Relaxed structures: Al2PAs

Shear strain was applied to Al2PAs between [100] and [001]. The strain is the decrease of the right angle between them, in hundredths of a radian. Indices refer to the conventional cell of the ordered crystal (P-4m2). On the cubic axes of the simpler crystal in which P and As aren't told apart, [001] is of the type <100> and [100] is of the type <110>. Only the atoms relaxed in the strained cells.

Al2PAs (P-4m2), relaxed in WC (GPAW):
{"group": "P-4m2", "cell": {"a": 3.944, "c": 5.574}, "sites": [["Al", "2g", 0, 0.5, 0.2412], ["As", "1d", 0, 0, 0.5], ["P", "1b", 0.5, 0.5, 0]]}

Al2PAs (P-4m2), +1.5% shear strain between [100] and [001], relaxed in PBE (VASP):
{"group": "Pm", "cell": {"a": 3.972, "b": 3.972, "c": 5.616, "beta": 90.86}, "sites": [["Al", "1a", 0.4989, 0, 0.2409], ["Al", "1b", 0.9981, 0.5, 0.7591], ["As", "1a", 0.002, 0, 0.5], ["P", "1b", 0.501, 0.5, 0]]}

Al2PAs (P-4m2), +1.5% shear strain between [100] and [001], relaxed in WC (GPAW):
{"group": "Pm", "cell": {"a": 3.944, "b": 3.944, "c": 5.574, "beta": 90.86}, "sites": [["Al", "1a", 0.4988, 0, 0.2412], ["Al", "1b", 0.998, 0.5, 0.7587], ["As", "1a", 0.0021, 0, 0.5], ["P", "1b", 0.5011, 0.5, 0]]}

Al2PAs (P-4m2), +3% shear strain between [100] and [001], relaxed in PBE (VASP):
{"group": "Pm", "cell": {"a": 3.972, "b": 3.972, "c": 5.616, "beta": 91.72}, "sites": [["Al", "1a", 0.4977, 0, 0.2408], ["Al", "1b", 0.9963, 0.5, 0.759], ["As", "1a", 0.004, 0, 0.5001], ["P", "1b", 0.5021, 0.5, 0.0001]]}

Al2PAs (P-4m2), +3% shear strain between [100] and [001], relaxed in WC (GPAW):
{"group": "Pm", "cell": {"a": 3.944, "b": 3.944, "c": 5.575, "beta": 91.72}, "sites": [["Al", "1a", 0.4976, 0, 0.2412], ["Al", "1b", 0.9959, 0.5, 0.7586], ["As", "1a", 0.0043, 0, 0.5001], ["P", "1b", 0.5022, 0.5, 0.0001]]}

Al2PAs (P-4m2), +4.5% shear strain between [100] and [001], relaxed in PBE (VASP):
{"group": "Pm", "cell": {"a": 3.973, "b": 3.972, "c": 5.617, "beta": 92.58}, "sites": [["Al", "1a", 0.4965, 0, 0.2407], ["Al", "1b", 0.9944, 0.5, 0.7589], ["As", "1a", 0.006, 0, 0.5003], ["P", "1b", 0.5031, 0.5, 0.0002]]}

Al2PAs (P-4m2), +4.5% shear strain between [100] and [001], relaxed in WC (GPAW):
{"group": "Pm", "cell": {"a": 3.945, "b": 3.944, "c": 5.575, "beta": 92.58}, "sites": [["Al", "1a", 0.4964, 0, 0.2411], ["Al", "1b", 0.9939, 0.5, 0.7585], ["As", "1a", 0.0064, 0, 0.5003], ["P", "1b", 0.5033, 0.5, 0.0002]]}
